Nb2Ir3Zn (P4/mmm)

Nb2Ir3Zn was modelled from W2Ir3Zn (P4/mmm) by replacing W by Mn, then replacing Mn by Nb.

The geometry is from PBEsol (VASP, 500 eV cutoff) under symmetry constraints. Values from the machine-learned potential MACE-MPA-0 follow a separate relaxation.

Computing times, on virtual CPUs of a shared AMD EPYC server
Method | k-points | One run
PBEsol (VASP) | 15×15×4 | not given
MACE-MPA-0 | n/a | under 1 s on 1 CPU
PBEsol+DMFT (w2dynamics) | 16×16×4 | 12 min on 8 CPUs
One run is the wall time to compute the 6-atom cell from scratch, at fixed geometry with those k-points, plus any analysis of its bands, orbitals and charges, which differs between methods. DMFT's k-points and times are for primitive cells, which can have fewer atoms, and one run covers its bands and all the iterations of its loop.

The density of states is a broadened average over interpolated bands, and can be 20% or more from the value at the Fermi level itself.

data_Nb2Ir3Zn
_symmetry_space_group_name_H-M 'P4/mmm'
_symmetry_Int_Tables_number 123
_cell_length_a 2.887
_cell_length_b 2.887
_cell_length_c 10.744
_cell_angle_alpha 90
_cell_angle_beta 90
_cell_angle_gamma 90
loop_
_atom_site_label
_atom_site_fract_x
_atom_site_fract_y
_atom_site_fract_z
Zn1 0 0 0.5
Nb1 0 0 0.1776
Ir1 0.5 0.5 0
Ir2 0.5 0.5 0.3451

At 0 K, MACE-MPA-0 finds no imaginary vibration in a supercell of 24 atoms.

Method | Formation energy (eV/atom) | Volume per atom (Å³) | Bulk modulus (GPa) | Density of states at E_F (states/eV per atom)
PBEsol | −0.454 | 14.92 | n/a | 0.72
MACE-MPA-0 | −0.439 | 15.52 | 231 | n/a

It has no band gap in PBEsol, and the states at the Fermi level are mainly Nb d and Ir d. r2SCAN in the program VASP has no result, as it relaxes the parent to another structure. Dynamical mean-field theory (PBEsol+DMFT in w2dynamics; U = 3 eV and J = 0.48 eV on Nb d) describes the paramagnet at 600 K. Such results depend on U and J. The paramagnet is a Fermi liquid. It has a mass enhancement of 1.1 and no large unscreened d moment.